Crystal record: AgCu4NiSn2 (Amm2)

The starting structure is that of Cu3Sn (P6_3/mmc), with 1/6 of the Cu replaced by Ag and 1/6 of the Cu replaced by Ni in one ordered arrangement.

Structure relaxed by PBEsol in the program VASP. Relaxed separately: the machine-learned potential MACE-MPA-0.

Computing times, on virtual CPUs of a shared server
Method | k-points | One run
PBEsol (VASP) | 8×7×7 | 4.9 min on 1 CPU
MACE-MPA-0 | n/a | under 1 s on 1 CPU
One run is the wall time to compute the 8-atom cell from scratch, at fixed geometry with those k-points, plus any analysis of its bands, orbitals and charges, which differs between methods.

The density of states is a broadened average over interpolated bands, and can be 20% or more from the value at the Fermi level itself. The properties listed below are for a state with no moment on Ni. The k-mesh alone can make changes of about 3% in the density of states, so its trend here is hardly resolved.

Formation energy (eV/atom): PBEsol gives −0.011, MACE-MPA-0 gives 0.022
Volume per atom (Å³): PBEsol gives 14.33, MACE-MPA-0 gives 15.02
Bulk modulus (GPa): MACE-MPA-0 gives 104
Density of states at E_F (states/eV per atom): PBEsol gives 0.38

It has no band gap in PBEsol.

At 0 K, MACE-MPA-0 finds no imaginary vibration in a supercell of 64 atoms.

data_AgCu4NiSn2
_symmetry_space_group_name_H-M 'Amm2'
_symmetry_Int_Tables_number 38
_cell_length_a 4.353
_cell_length_b 5.516
_cell_length_c 9.549
_cell_angle_alpha 90
_cell_angle_beta 90
_cell_angle_gamma 90
loop_
_atom_site_label
_atom_site_fract_x
_atom_site_fract_y
_atom_site_fract_z
Ni1 0.5 0 0.1648
Cu1 0.5 0.2603 0.4243
Cu2 0 0.2341 0.0797
Ag1 0 0 0.84
Sn1 0.5 0 0.6587
Sn2 0 0 0.3285